Relaxed structures: Ga4PAs3

The P and As atoms of Ga4PAs3 were arranged in different patterns on the sites that they share. All patterns used one cell of 16 atoms with 8 of these sites, and the atoms and the lattice relaxed.

Ga4PAs3 (Pmm2), relaxed in PBE (GPAW):
{"group": "Pmm2", "cell": {"a": 4.037, "b": 8.083, "c": 5.704}, "sites": [["As", "1b", 0, 0.5, 0.2497], ["As", "2h", 0.5, 0.2462, 0.7499], ["Ga", "1c", 0.5, 0, 0.4879], ["Ga", "1d", 0.5, 0.5, 0.5039], ["Ga", "2g", 0, 0.2432, 0.0042], ["P", "1a", 0, 0, 0.2501]]}

Ga4PAs3 (Fmm2), relaxed in PBEsol (VASP):
{"group": "Fmm2", "cell": {"a": 7.926, "b": 7.932, "c": 11.19}, "sites": [["As", "4a", 0, 0, 0.3749], ["As", "8b", 0.25, 0.25, 0.1249], ["Ga", "8c", 0, 0.2435, 0.9976], ["Ga", "8d", 0.2434, 0, 0.7522], ["P", "4a", 0, 0, 0.8749]]}

Ga4PAs3 (Fmm2), relaxed in PBE (GPAW):
{"group": "Fmm2", "cell": {"a": 8.077, "b": 8.082, "c": 11.404}, "sites": [["As", "4a", 0, 0, 0.6251], ["As", "8b", 0.25, 0.25, 0.3751], ["Ga", "8c", 0, 0.2439, 0.0022], ["Ga", "8d", 0.2439, 0, 0.248], ["P", "4a", 0, 0, 0.1251]]}

Ga4PAs3 (Amm2), relaxed in PBE (GPAW):
{"group": "Amm2", "cell": {"a": 4.041, "b": 8.077, "c": 11.409}, "sites": [["As", "2a", 0, 0, 0.3747], ["As", "4e", 0.5, 0.2498, 0.125], ["Ga", "2b", 0.5, 0, 0.5002], ["Ga", "2b", 0.5, 0, 0.9955], ["Ga", "4d", 0, 0.2451, 0.7521], ["P", "2a", 0, 0, 0.875]]}

Ga4PAs3 (Pc), relaxed in PBE (GPAW):
{"group": "Pc", "cell": {"a": 6.988, "b": 8.083, "c": 6.987, "beta": 109.38}, "sites": [["As", "2a", 0.3747, 0.3768, 0.1252], ["As", "2a", 0.3748, 0.1271, 0.6249], ["As", "2a", 0.8752, 0.1266, 0.125], ["Ga", "2a", 0.4984, 0.1253, 0.0003], ["Ga", "2a", 0.5087, 0.3755, 0.5024], ["Ga", "2a", 0.9954, 0.3811, 0.9939], ["Ga", "2a", 0.9973, 0.1316, 0.5039], ["P", "2a", 0.8751, 0.3771, 0.6251]]}
